Relaxed structures: Pd12In3Sn

In Pd12In3Sn, one In atom in 6 (site 1 of 2) was replaced by Zn, Hg or Pb. All runs used one cell of 32 atoms, in which the atoms and the lattice relaxed.

Pd12In3Sn (P4/mmm), relaxed in SG4 (VASP):
{"group": "P4/mmm", "cell": {"a": 3.974, "c": 15.853}, "sites": [["In", "1c", 0.5, 0.5, 0], ["In", "2h", 0.5, 0.5, 0.2494], ["Pd", "1a", 0, 0, 0], ["Pd", "1b", 0, 0, 0.5], ["Pd", "2g", 0, 0, 0.2507], ["Pd", "4i", 0, 0.5, 0.1249], ["Pd", "4i", 0, 0.5, 0.3758], ["Sn", "1d", 0.5, 0.5, 0.5]]}

Zn substituting for In (site 1 of 2) in Pd12In3Sn (P4/mmm), 1 in 6, relaxed in r2SCAN (our DFT code):
{"group": "I4/mmm", "cell": {"a": 5.655, "c": 31.668}, "sites": [["In", "2b", 0, 0, 0.5], ["In", "4e", 0, 0, 0.1239], ["In", "4e", 0, 0, 0.3771], ["Pd", "4c", 0, 0.5, 0], ["Pd", "4d", 0, 0.5, 0.25], ["Pd", "8g", 0, 0.5, 0.1242], ["Pd", "16m", 0.247, 0.247, 0.0607], ["Pd", "16m", 0.2497, 0.2497, 0.3127], ["Sn", "4e", 0, 0, 0.2499], ["Zn", "2a", 0, 0, 0]]}

Zn substituting for In (site 1 of 2) in Pd12In3Sn (P4/mmm), 1 in 6, relaxed in PBEsol (our DFT code):
{"group": "I4/mmm", "cell": {"a": 5.61, "c": 31.487}, "sites": [["In", "2b", 0, 0, 0.5], ["In", "4e", 0, 0, 0.1239], ["In", "4e", 0, 0, 0.3771], ["Pd", "4c", 0, 0.5, 0], ["Pd", "4d", 0, 0.5, 0.25], ["Pd", "8g", 0, 0.5, 0.1241], ["Pd", "16m", 0.247, 0.247, 0.0607], ["Pd", "16m", 0.2497, 0.2497, 0.3128], ["Sn", "4e", 0, 0, 0.2499], ["Zn", "2a", 0, 0, 0]]}

Zn substituting for In (site 1 of 2) in Pd12In3Sn (P4/mmm), 1 in 6, relaxed in SG4 (VASP):
{"group": "I4/mmm", "cell": {"a": 5.61, "c": 31.483}, "sites": [["In", "2b", 0, 0, 0.5], ["In", "4e", 0, 0, 0.124], ["In", "4e", 0, 0, 0.377], ["Pd", "4c", 0, 0.5, 0], ["Pd", "4d", 0, 0.5, 0.25], ["Pd", "8g", 0, 0.5, 0.1242], ["Pd", "16m", 0.2471, 0.2471, 0.0607], ["Pd", "16m", 0.2497, 0.2497, 0.3127], ["Sn", "4e", 0, 0, 0.2499], ["Zn", "2a", 0, 0, 0]]}

Hg substituting for In (site 1 of 2) in Pd12In3Sn (P4/mmm), 1 in 6, relaxed in r2SCAN (our DFT code):
{"group": "I4/mmm", "cell": {"a": 5.659, "c": 32.015}, "sites": [["Hg", "2a", 0, 0, 0], ["In", "2b", 0, 0, 0.5], ["In", "4e", 0, 0, 0.1247], ["In", "4e", 0, 0, 0.3752], ["Pd", "4c", 0, 0.5, 0], ["Pd", "4d", 0, 0.5, 0.25], ["Pd", "8g", 0, 0.5, 0.1258], ["Pd", "16m", 0.2487, 0.2487, 0.4369], ["Pd", "16m", 0.2498, 0.2498, 0.1881], ["Sn", "4e", 0, 0, 0.2501]]}

Hg substituting for In (site 1 of 2) in Pd12In3Sn (P4/mmm), 1 in 6, relaxed in PBEsol (our DFT code):
{"group": "I4/mmm", "cell": {"a": 5.618, "c": 31.763}, "sites": [["Hg", "2a", 0, 0, 0], ["In", "2b", 0, 0, 0.5], ["In", "4e", 0, 0, 0.1246], ["In", "4e", 0, 0, 0.3752], ["Pd", "4c", 0, 0.5, 0], ["Pd", "4d", 0, 0.5, 0.25], ["Pd", "8g", 0, 0.5, 0.1257], ["Pd", "16m", 0.249, 0.249, 0.4371], ["Pd", "16m", 0.2498, 0.2498, 0.1879], ["Sn", "4e", 0, 0, 0.2501]]}

Hg substituting for In (site 1 of 2) in Pd12In3Sn (P4/mmm), 1 in 6, relaxed in SG4 (VASP):
{"group": "I4/mmm", "cell": {"a": 5.618, "c": 31.763}, "sites": [["Hg", "2a", 0, 0, 0], ["In", "2b", 0, 0, 0.5], ["In", "4e", 0, 0, 0.1247], ["In", "4e", 0, 0, 0.3752], ["Pd", "4c", 0, 0.5, 0], ["Pd", "4d", 0, 0.5, 0.25], ["Pd", "8g", 0, 0.5, 0.1257], ["Pd", "16m", 0.2489, 0.2489, 0.4371], ["Pd", "16m", 0.2498, 0.2498, 0.188], ["Sn", "4e", 0, 0, 0.2501]]}

Pb substituting for In (site 1 of 2) in Pd12In3Sn (P4/mmm), 1 in 6, relaxed in r2SCAN (our DFT code):
{"group": "I4/mmm", "cell": {"a": 5.674, "c": 32.019}, "sites": [["In", "2b", 0, 0, 0.5], ["In", "4e", 0, 0, 0.1254], ["In", "4e", 0, 0, 0.3745], ["Pb", "2a", 0, 0, 0], ["Pd", "4c", 0, 0.5, 0], ["Pd", "4d", 0, 0.5, 0.25], ["Pd", "8g", 0, 0.5, 0.1259], ["Pd", "16m", 0.2482, 0.2482, 0.4365], ["Pd", "16m", 0.2499, 0.2499, 0.1883], ["Sn", "4e", 0, 0, 0.25]]}

Pb substituting for In (site 1 of 2) in Pd12In3Sn (P4/mmm), 1 in 6, relaxed in PBEsol (our DFT code):
{"group": "I4/mmm", "cell": {"a": 5.633, "c": 31.782}, "sites": [["In", "2b", 0, 0, 0.5], ["In", "4e", 0, 0, 0.1252], ["In", "4e", 0, 0, 0.3745], ["Pb", "2a", 0, 0, 0], ["Pd", "4c", 0, 0.5, 0], ["Pd", "4d", 0, 0.5, 0.25], ["Pd", "8g", 0, 0.5, 0.1258], ["Pd", "16m", 0.2483, 0.2483, 0.4366], ["Pd", "16m", 0.2499, 0.2499, 0.1882], ["Sn", "4e", 0, 0, 0.25]]}

Pb substituting for In (site 1 of 2) in Pd12In3Sn (P4/mmm), 1 in 6, relaxed in SG4 (VASP):
{"group": "I4/mmm", "cell": {"a": 5.631, "c": 31.78}, "sites": [["In", "2b", 0, 0, 0.5], ["In", "4e", 0, 0, 0.1253], ["In", "4e", 0, 0, 0.3745], ["Pb", "2a", 0, 0, 0], ["Pd", "4c", 0, 0.5, 0], ["Pd", "4d", 0, 0.5, 0.25], ["Pd", "8g", 0, 0.5, 0.1258], ["Pd", "16m", 0.2484, 0.2484, 0.4367], ["Pd", "16m", 0.2499, 0.2499, 0.1882], ["Sn", "4e", 0, 0, 0.25]]}
